Relaxed structures: Pt2In3

Superlattices of Pt2In3 and Au2In3 were built with (11-20) interfaces. Each has n planes of Pt and then n of Au, and n was varied. Each stands free: its atoms and lattice relaxed, so the two kinds of layer share one in-plane lattice. The two pure crystals are given unstrained, in the same structure.

Pt2In3 (P-3m1), relaxed in r2SCAN (VASP):
{"group": "P-3m1", "cell": {"a": 4.569, "c": 5.585}, "sites": [["In", "1a", 0, 0, 0], ["In", "2d", "1/3", "2/3", 0.6509], ["Pt", "2d", "1/3", "2/3", 0.1632]]}

PtAuIn3 (P2/m), 1 + 1 superlattice, relaxed in PBEsol (VASP):
{"group": "P2/m", "cell": {"a": 5.668, "b": 4.54, "c": 8.123, "beta": 92.39}, "sites": [["Au", "2m", 0.1905, 0, 0.3287], ["In", "1a", 0, 0, 0], ["In", "1f", 0, 0.5, 0.5], ["In", "2m", 0.3306, 0, 0.6709], ["In", "2n", 0.3529, 0.5, 0.1519], ["Pt", "2n", 0.1598, 0.5, 0.8254]]}

PtAuIn3 (P2/c), 2 + 2 superlattice, relaxed in PBEsol (VASP):
{"group": "P2/c", "cell": {"a": 5.614, "b": 9.283, "c": 8.016, "beta": 90.42}, "sites": [["Au", "4g", 0.1747, 0.3777, 0.5861], ["In", "2e", 0, 0.119, 0.75], ["In", "2e", 0, 0.367, 0.25], ["In", "4g", 0.3438, 0.3673, 0.9219], ["In", "4g", 0.3462, 0.1173, 0.4099], ["Pt", "4g", 0.166, 0.1255, 0.0782]]}
